Relaxed structures: TiNbInC

Films of TiNbInC with (11-20) faces were cut to different thicknesses. Each has the bulk's composition, and bare surfaces. The in-plane lattice was held at the bulk's, and all atoms relaxed.

The (11-20) surface of TiNbInC (P-6m2), 4.7 Å film, relaxed in PBE:
24
Lattice="14.4793 0 0 0 5.4444 0 0 0 16.1433" pbc="T T F"
In 7.24 0.697 6.414
In 0 4.726 6.417
C 3.692 2.705 6.582
C 10.787 2.705 6.582
Ti 4.749 4.418 6.605
Ti 9.73 4.418 6.605
Nb 2.53 1.041 6.681
Nb 11.949 1.041 6.681
Ti 4.872 1.803 8.072
Ti 9.607 1.803 8.072
In 0 2.01 8.072
In 7.24 3.48 8.072
Nb 2.47 3.652 8.072
Nb 12.009 3.652 8.072
C 3.763 5.438 8.072
C 10.716 5.438 8.072
Nb 2.53 1.041 9.463
Nb 11.949 1.041 9.463
Ti 4.749 4.418 9.538
Ti 9.73 4.418 9.538
C 3.692 2.705 9.561
C 10.787 2.705 9.561
In 7.24 0.697 9.73
In 0 4.726 9.726

The (11-20) surface of TiNbInC (P-6m2), 6.3 Å film, relaxed in PBE:
32
Lattice="14.4793 0 0 0 5.4444 0 0 0 17.715" pbc="T T F"
In 7.24 0.694 6.52
In 0 4.71 6.465
Nb 2.542 1.032 6.605
Nb 11.937 1.032 6.605
C 3.687 2.703 6.599
C 10.792 2.703 6.599
Ti 4.701 4.454 6.564
Ti 9.779 4.454 6.564
In 0 1.951 7.915
In 7.24 3.476 7.928
C 3.7 0.006 8.059
C 10.78 0.006 8.059
Ti 4.817 1.798 8.107
Ti 9.662 1.798 8.107
Nb 2.471 3.648 8.091
Nb 12.008 3.648 8.091
Nb 2.471 0.925 9.624
Nb 12.008 0.925 9.624
Ti 4.817 4.52 9.608
Ti 9.662 4.52 9.608
C 3.7 2.728 9.656
C 10.78 2.728 9.656
In 7.24 0.754 9.787
In 0 4.673 9.8
Nb 2.542 3.754 11.11
Nb 11.937 3.754 11.11
C 3.687 5.425 11.116
C 10.792 5.425 11.116
Ti 4.701 1.731 11.151
Ti 9.779 1.731 11.151
In 7.24 3.417 11.195
In 0 1.988 11.25

The (11-20) surface of TiNbInC (P-6m2), 7.9 Å film, relaxed in PBE:
40
Lattice="14.4793 0 0 0 5.4444 0 0 0 19.2867" pbc="T T F"
In 0 4.674 6.367
In 7.24 0.741 6.486
Nb 2.535 1 6.604
Nb 11.945 1 6.604
C 3.676 2.701 6.588
C 10.803 2.701 6.588
Ti 4.701 4.461 6.591
Ti 9.778 4.461 6.591
In 0 1.916 7.884
In 7.24 3.517 7.955
Nb 2.448 3.649 8.032
Nb 12.032 3.649 8.032
C 3.688 0.013 8.084
C 10.791 0.013 8.084
Ti 4.813 1.799 8.063
Ti 9.666 1.799 8.063
In 7.24 0.835 9.643
Nb 2.465 0.932 9.643
Nb 12.014 0.932 9.643
C 3.673 2.734 9.643
C 10.807 2.734 9.643
Ti 4.759 4.537 9.643
Ti 9.72 4.537 9.643
In 0 4.577 9.643
C 3.688 0.013 11.203
C 10.791 0.013 11.203
Ti 4.813 1.799 11.223
Ti 9.666 1.799 11.223
In 7.24 3.517 11.331
Nb 2.448 3.649 11.255
Nb 12.032 3.649 11.255
In 0 1.916 11.403
Nb 2.535 1 12.683
Nb 11.945 1 12.683
C 3.676 2.701 12.699
C 10.803 2.701 12.699
Ti 4.701 4.461 12.696
Ti 9.778 4.461 12.696
In 7.24 0.741 12.8
In 0 4.674 12.92
